Relaxed structures: Ga4PAs2Sb

One point defect at a time was put into Ga4PAs2Sb: As vacancy (site 2 of 2); Sb-on-As antisite (site 2 of 2); As-on-Sb antisite. The perfect cell has 32 atoms. Its lattice was held, and the atoms relaxed.

Ga4PAs2Sb (Pmm2), relaxed in PBEsol (VASP):
{"group": "Pmm2", "cell": {"a": 4.046, "b": 4.047, "c": 11.413}, "sites": [["As", "1b", 0, 0.5, 0.6157], ["As", "1c", 0.5, 0, 0.3705], ["Ga", "1a", 0, 0, 0.0207], ["Ga", "1a", 0, 0, 0.4929], ["Ga", "1d", 0.5, 0.5, 0.2481], ["Ga", "1d", 0.5, 0.5, 0.7384], ["P", "1b", 0, 0.5, 0.1344], ["Sb", "1c", 0.5, 0, 0.8793]]}

A neutral As vacancy (site 2 of 2) in Ga4PAs2Sb (Pmm2), 32-atom cell, relaxed in PBEsol (VASP):
{"group": "Fmm2", "cell": {"a": 8.093, "b": 16.184, "c": 22.826}, "sites": [["As", "4a", 0, 0, 0.4366], ["As", "8c", 0, 0.2439, 0.9409], ["As", "16e", 0.2475, 0.1215, 0.0609], ["Ga", "8b", 0.25, 0.25, 0.0032], ["Ga", "8b", 0.25, 0.25, 0.2399], ["Ga", "8c", 0, 0.0921, 0.9051], ["Ga", "8c", 0, 0.1223, 0.6231], ["Ga", "8c", 0, 0.1234, 0.1241], ["Ga", "8c", 0, 0.1294, 0.3767], ["Ga", "8d", 0.2362, 0, 0.9913], ["Ga", "8d", 0.25, 0, 0.2405], ["P", "4a", 0, 0, 0.1835], ["P", "4a", 0, 0, 0.6825], ["P", "8c", 0, 0.2485, 0.1817], ["Sb", "16e", 0.2256, 0.1239, 0.8145]]}

A neutral Sb-on-As antisite (site 2 of 2) in Ga4PAs2Sb (Pmm2), 32-atom cell, relaxed in PBEsol (VASP):
{"group": "Fmm2", "cell": {"a": 8.093, "b": 16.184, "c": 22.826}, "sites": [["As", "4a", 0, 0, 0.443], ["As", "8c", 0, 0.2477, 0.4425], ["As", "16e", 0.2487, 0.1257, 0.5659], ["Ga", "8b", 0.25, 0.25, 0.0038], ["Ga", "8b", 0.25, 0.25, 0.2383], ["Ga", "8c", 0, 0.1237, 0.3814], ["Ga", "8c", 0, 0.1247, 0.1263], ["Ga", "8c", 0, 0.1258, 0.6268], ["Ga", "8c", 0, 0.1331, 0.8769], ["Ga", "8d", 0.2415, 0, 0.5065], ["Ga", "8d", 0.2489, 0, 0.7398], ["P", "4a", 0, 0, 0.1833], ["P", "4a", 0, 0, 0.6828], ["P", "8c", 0, 0.25, 0.1826], ["Sb", "4a", 0, 0, 0.9403], ["Sb", "16e", 0.2468, 0.1262, 0.3093]]}

A neutral As-on-Sb antisite in Ga4PAs2Sb (Pmm2), 32-atom cell, relaxed in PBEsol (VASP):
{"group": "Fmm2", "cell": {"a": 8.093, "b": 16.184, "c": 22.826}, "sites": [["As", "4a", 0, 0, 0.4399], ["As", "4a", 0, 0, 0.6849], ["As", "4a", 0, 0, 0.9399], ["As", "8c", 0, 0.2495, 0.4397], ["As", "16e", 0.2478, 0.1237, 0.8159], ["Ga", "8b", 0.25, 0.25, 0.0019], ["Ga", "8b", 0.25, 0.25, 0.2561], ["Ga", "8c", 0, 0.1197, 0.6184], ["Ga", "8c", 0, 0.1237, 0.3773], ["Ga", "8c", 0, 0.1252, 0.8786], ["Ga", "8c", 0, 0.1254, 0.1145], ["Ga", "8d", 0.239, 0, 0.7518], ["Ga", "8d", 0.2496, 0, 0.0012], ["P", "16e", 0.2481, 0.1241, 0.559], ["Sb", "4a", 0, 0, 0.1851], ["Sb", "8c", 0, 0.2489, 0.6856]]}
